Relaxed structures: Ag2S

In Ag2S, one Ag atom in 16 (6-fold site) was replaced by Pt, Hg or Pb. All runs used one cell of 24 atoms, in which the atoms and the lattice relaxed.

Pt substituting for Ag (6-fold site) in Ag2S (Cmcm), 1 in 16, relaxed in PBEsol (our DFT code):
{"group": "C2/m", "cell": {"a": 14.377, "b": 8.993, "c": 10.139, "beta": 133.14}, "sites": [["Ag", "2a", 0, 0, 0], ["Ag", "4f", 0.25, 0.25, 0.5], ["Ag", "4h", 0, 0.2221, 0.5], ["Ag", "4i", 0.1217, 0.5, 0.5235], ["Ag", "4i", 0.2269, 0, 0.673], ["Ag", "4i", 0.2422, 0, 0.9891], ["Ag", "8j", 0.0856, 0.2455, 0.9414], ["Pt", "2b", 0, 0.5, 0], ["S", "4i", 0.0155, 0, 0.7793], ["S", "4i", 0.0325, 0.5, 0.8097], ["S", "8j", 0.224, 0.2663, 0.7064]]}

Pt substituting for Ag (6-fold site) in Ag2S (Cmcm), 1 in 16, relaxed in r2SCAN (our DFT code):
{"group": "C2/m", "cell": {"a": 14.704, "b": 9.25, "c": 10.095, "beta": 133.21}, "sites": [["Ag", "2c", 0, 0, 0.5], ["Ag", "4f", 0.25, 0.25, 0.5], ["Ag", "4g", 0, 0.2329, 0], ["Ag", "4i", 0.1321, 0.5, 0.2314], ["Ag", "4i", 0.2288, 0, 0.2841], ["Ag", "4i", 0.2418, 0, 0.9927], ["Ag", "8j", 0.0745, 0.2453, 0.7188], ["Pt", "2d", 0, 0.5, 0.5], ["S", "4i", 0.0168, 0, 0.7553], ["S", "4i", 0.0345, 0.5, 0.7576], ["S", "8j", 0.2228, 0.2633, 0.2376]]}

Pt substituting for Ag (6-fold site) in Ag2S (Cmcm), 1 in 16, relaxed in HSE06 (VASP):
{"group": "C2/m", "cell": {"a": 15.246, "b": 9.149, "c": 10.654, "beta": 133.39}, "sites": [["Ag", "2c", 0, 0, 0.5], ["Ag", "4f", 0.25, 0.25, 0.5], ["Ag", "4g", 0, 0.2363, 0], ["Ag", "4i", 0.1245, 0.5, 0.2446], ["Ag", "4i", 0.2154, 0, 0.2717], ["Ag", "4i", 0.2472, 0.5, 0.9986], ["Ag", "8j", 0.0957, 0.2478, 0.7236], ["Pt", "2d", 0, 0.5, 0.5], ["S", "4i", 0.0354, 0.5, 0.7433], ["S", "4i", 0.04, 0, 0.7596], ["S", "8j", 0.2127, 0.2639, 0.2428]]}

Hg substituting for Ag (6-fold site) in Ag2S (Cmcm), 1 in 16, relaxed in PBEsol (our DFT code):
{"group": "C2/m", "cell": {"a": 14.236, "b": 9.064, "c": 9.869, "beta": 131.31}, "sites": [["Ag", "2d", 0, 0.5, 0.5], ["Ag", "4f", 0.25, 0.25, 0.5], ["Ag", "4g", 0, 0.2607, 0], ["Ag", "4i", 0.0614, 0.5, 0.2517], ["Ag", "4i", 0.0899, 0, 0.2246], ["Ag", "4i", 0.2173, 0.5, 0.9809], ["Ag", "8j", 0.1659, 0.2379, 0.7442], ["Hg", "2c", 0, 0, 0.5], ["S", "4i", 0.2205, 0.5, 0.7449], ["S", "4i", 0.2375, 0.5, 0.2383], ["S", "8j", 0.0249, 0.2384, 0.2667]]}

Hg substituting for Ag (6-fold site) in Ag2S (Cmcm), 1 in 16, relaxed in r2SCAN (our DFT code):
{"group": "C2/m", "cell": {"a": 14.284, "b": 9.303, "c": 10.032, "beta": 131.17}, "sites": [["Ag", "2d", 0, 0.5, 0.5], ["Ag", "4f", 0.25, 0.25, 0.5], ["Ag", "4g", 0, 0.2558, 0], ["Ag", "4i", 0.0567, 0.5, 0.2435], ["Ag", "4i", 0.0847, 0, 0.2284], ["Ag", "4i", 0.2245, 0.5, 0.9831], ["Ag", "8j", 0.1695, 0.2394, 0.7441], ["Hg", "2c", 0, 0, 0.5], ["S", "4i", 0.2219, 0.5, 0.7428], ["S", "4i", 0.2366, 0.5, 0.2318], ["S", "8j", 0.0238, 0.2413, 0.2644]]}

Hg substituting for Ag (6-fold site) in Ag2S (Cmcm), 1 in 16, relaxed in HSE06 (VASP):
{"group": "C2/m", "cell": {"a": 14.485, "b": 9.279, "c": 10.697, "beta": 131.71}, "sites": [["Ag", "2d", 0, 0.5, 0.5], ["Ag", "4f", 0.25, 0.25, 0.5], ["Ag", "4g", 0, 0.2488, 0], ["Ag", "4i", 0.0758, 0.5, 0.2289], ["Ag", "4i", 0.1022, 0, 0.2477], ["Ag", "4i", 0.2296, 0.5, 0.9821], ["Ag", "8j", 0.1548, 0.2442, 0.7532], ["Hg", "2c", 0, 0, 0.5], ["S", "4i", 0.2144, 0.5, 0.7458], ["S", "4i", 0.2435, 0, 0.7727], ["S", "8j", 0.0323, 0.2447, 0.2548]]}

Pb substituting for Ag (6-fold site) in Ag2S (Cmcm), 1 in 16, relaxed in PBEsol (our DFT code):
24
Lattice="8.2603 0.9076 -0.1624 2.9872 0.9244 -7.7386 -1.8932 7.6323 -4.3263" pbc="T T T"
S 9.555 7.095 -10.722
Ag 8.331 8.967 -9.932
Ag 3.797 4.932 -9.836
S 7.145 3.767 -9.04
Ag 6.39 7.075 -8.751
S 2.599 3.067 -8.722
Ag 2.189 6.918 -8.334
Ag 5.004 2.991 -7.997
Ag 8.822 2.936 -7.37
S 4.384 6.548 -7.182
S 8.353 6.856 -7.149
Ag 6.922 4.99 -6.393
Ag 6.372 1.178 -6.041
Pb 2.706 4.491 -5.933
S 5.416 3.295 -5.431
Ag 5.199 7.004 -4.884
S 0.961 2.457 -4.764
Ag 0.003 6.045 -4.486
Ag 7.062 2.87 -3.555
Ag 2.816 1.991 -3.196
S 2.247 5.684 -3.212
Ag 4.658 4.517 -3.134
Ag 5.308 0.955 -2.166
Ag 8.954 1.136 -2.129
